Relaxed structures: AlBP2

One point defect at a time was put into AlBP2: Al vacancy; P vacancy (4-fold site); Al interstitial. The perfect cell has 32 atoms. Its lattice was held, and the atoms relaxed.

A neutral Al vacancy in AlBP2 (Pmn21), 32-atom cell, spin-polarized, relaxed in r2SCAN:
31
Lattice="0 6.3237 5.7386 0 -6.3237 5.7386 6.949 0 5.7386" pbc="T T T"
B 1.766 -0.458 2.875
P 0 0.262 3.675
P 3.476 0.388 3.687
B 0 0.39 5.713
Al 1.69 3.714 5.702
B 0 -5.837 5.783
Al 1.648 -2.675 5.789
B 3.468 0.423 5.752
P 0 2.288 6.321
P 3.469 2.335 6.288
P 0 -4.065 6.631
P 1.728 -0.405 6.554
P 5.205 -0.4 6.555
Al 3.218 -3.689 8.58
B 5.183 -0.458 8.613
B 1.656 -0.385 8.625
Al 3.731 2.634 8.58
Al 0 2.691 8.597
P 1.262 -2.277 9.147
P 5.687 4.047 9.147
P 5.083 -2.348 9.207
P 1.866 3.976 9.207
P 3.473 0.388 9.425
P 0 0.522 9.456
Al 5.259 3.714 11.44
Al 5.301 -2.675 11.528
B 3.481 0.423 11.49
P 3.481 2.335 12.026
P 1.744 -0.4 12.294
P 5.221 -0.405 12.293
B 5.293 -0.385 14.363

A neutral Al vacancy in AlBP2 (Pmn21), 32-atom cell, spin-polarized, relaxed in PBEsol:
31
Lattice="0 6.3283 5.6854 0 -6.3283 5.6854 6.9023 0 5.6854" pbc="T T T"
B 1.745 -0.448 2.847
P 0 0.298 3.614
P 3.453 0.38 3.649
B 0 0.384 5.637
Al 1.682 3.714 5.634
B 0 -5.864 5.738
B 3.448 0.406 5.691
Al 1.618 -2.678 5.769
P 3.448 2.311 6.219
P 0 2.269 6.253
P 1.714 -0.393 6.491
P 5.169 -0.403 6.494
P 0 -4.116 6.646
Al 3.193 -3.689 8.517
B 1.651 -0.366 8.543
B 5.157 -0.448 8.532
Al 3.71 2.639 8.517
Al 0 2.701 8.526
P 1.241 -2.261 9.023
P 5.661 4.068 9.023
P 5.047 -2.329 9.131
P 1.856 4 9.131
P 3.449 0.38 9.335
P 0 0.525 9.381
Al 5.22 3.714 11.319
B 3.455 0.406 11.377
Al 5.284 -2.678 11.454
P 3.454 2.311 11.904
P 1.733 -0.403 12.179
P 5.188 -0.393 12.177
B 5.251 -0.366 14.228

A neutral P vacancy (4-fold site) in AlBP2 (Pmn21), 32-atom cell, spin-polarized, relaxed in r2SCAN:
31
Lattice="0 6.3237 5.7386 0 -6.3237 5.7386 6.949 0 5.7386" pbc="T T T"
Al 0 2.708 2.503
B 1.719 -0.442 2.902
P 1.702 -2.322 3.579
P 0 0.478 3.594
P 3.472 0.404 3.698
B 0 -6.233 5.726
B 0 0.515 5.715
Al 1.814 3.672 5.701
B 3.505 0.431 5.761
Al 1.435 -2.625 5.91
P 3.636 2.33 6.333
P 0 2.374 6.326
P 5.209 -0.446 6.571
P 1.734 -0.34 6.551
Al 3.502 -3.676 8.637
B 1.741 -0.392 8.622
B 5.23 -0.442 8.64
Al 0 2.617 8.632
Al 3.447 2.647 8.637
P 1.712 -2.312 9.13
P 5.237 4.011 9.13
P 5.247 -2.322 9.318
P 3.477 0.404 9.436
P 0 0.389 9.496
Al 5.135 3.672 11.44
B 3.444 0.431 11.5
Al 5.514 -2.625 11.649
P 3.313 2.33 12.071
P 1.74 -0.446 12.309
P 5.215 -0.34 12.29
B 5.208 -0.392 14.361

A neutral P vacancy (4-fold site) in AlBP2 (Pmn21), 32-atom cell, spin-polarized, relaxed in PBEsol:
31
Lattice="0 6.3283 5.6854 0 -6.3283 5.6854 6.9023 0 5.6854" pbc="T T T"
Al 0 2.676 2.442
B 1.71 -0.429 2.875
P 1.696 -2.297 3.549
P 0 0.47 3.569
P 3.449 0.399 3.664
B 0 -6.246 5.683
B 3.478 0.417 5.705
B 0 0.499 5.655
Al 1.805 3.674 5.65
Al 1.413 -2.632 5.872
P 3.618 2.309 6.264
P 0 2.353 6.262
P 5.172 -0.435 6.517
P 1.72 -0.337 6.49
B 1.727 -0.378 8.54
Al 3.477 -3.674 8.569
B 5.192 -0.429 8.561
Al 0 2.626 8.564
Al 3.425 2.654 8.569
P 1.683 -2.295 9.028
P 5.22 4.033 9.028
P 5.206 -2.297 9.235
P 3.454 0.399 9.349
P 0 0.386 9.416
Al 5.097 3.674 11.336
B 3.424 0.417 11.391
Al 5.489 -2.632 11.557
P 3.284 2.309 11.949
P 1.73 -0.435 12.202
P 5.182 -0.337 12.175
B 5.176 -0.378 14.225

A neutral Al interstitial in AlBP2 (Pmn21), 32-atom cell, relaxed in r2SCAN:
33
Lattice="0 6.3237 5.7386 0 -6.3237 5.7386 6.949 0 5.7386" pbc="T T T"
B 1.752 -0.408 2.748
Al 0.058 2.693 2.712
P 3.448 0.366 3.589
P 0.297 0.564 3.645
B 3.559 0.409 5.617
B 0.434 0.52 5.609
Al 1.778 3.724 5.648
Al 1.601 -2.533 5.658
P 0.008 -4.108 6.2
P 0.049 2.332 6.243
P 3.494 2.28 6.222
P 5.227 -0.435 6.252
P 1.947 -0.354 6.469
Al 3.409 -3.732 8.547
B 1.694 -0.388 8.5
Al 0.013 2.58 8.519
Al 3.378 2.669 8.494
Al 5.205 -0.327 8.584
P 1.742 -2.252 9.102
P 5.187 3.934 9.084
P 1.678 4.059 9.106
P 5.194 -2.512 9.205
P 3.184 0.546 9.45
B 6.895 -5.968 11.297
B 3.133 0.556 11.442
Al 5.203 3.605 11.357
Al 5.271 -2.648 11.489
B 6.216 -0.547 11.7
P 3.363 2.398 12.004
P 1.58 -0.392 12.185
P 4.521 -0.552 12.358
B 5.093 -0.492 14.312
P 6.887 0.349 14.977

A neutral Al interstitial in AlBP2 (Pmn21), 32-atom cell, relaxed in PBEsol:
33
Lattice="0 6.3283 5.6854 0 -6.3283 5.6854 6.9023 0 5.6854" pbc="T T T"
B 1.764 -0.401 2.716
Al 0.074 2.691 2.669
P 1.653 -2.227 3.37
P 3.454 0.359 3.542
P 0.341 0.584 3.626
B 3.584 0.4 5.545
B 0.449 0.529 5.579
Al 1.754 3.707 5.6
Al 1.304 -2.402 5.656
P 3.175 -3.878 6.173
P 5.209 -0.477 6.189
P 3.474 2.247 6.161
P 0.001 2.308 6.194
P 1.985 -0.299 6.425
B 1.712 -0.357 8.419
Al 3.342 2.684 8.435
Al 3.388 -3.739 8.454
Al 5.196 -0.286 8.515
Al 0.01 2.58 8.477
P 1.74 -2.217 9.005
P 5.165 3.965 8.967
P 5.151 -2.477 9.144
P 3.173 0.563 9.38
B 6.875 -6.059 11.17
Al 5.09 3.579 11.248
Al 5.244 -2.648 11.435
B 3.135 0.576 11.351
B 6.304 -0.707 11.55
P 6.862 -4.235 11.811
P 1.609 -0.415 12.076
P 4.548 -0.523 12.213
B 5.087 -0.472 14.138
P 6.859 0.332 14.832
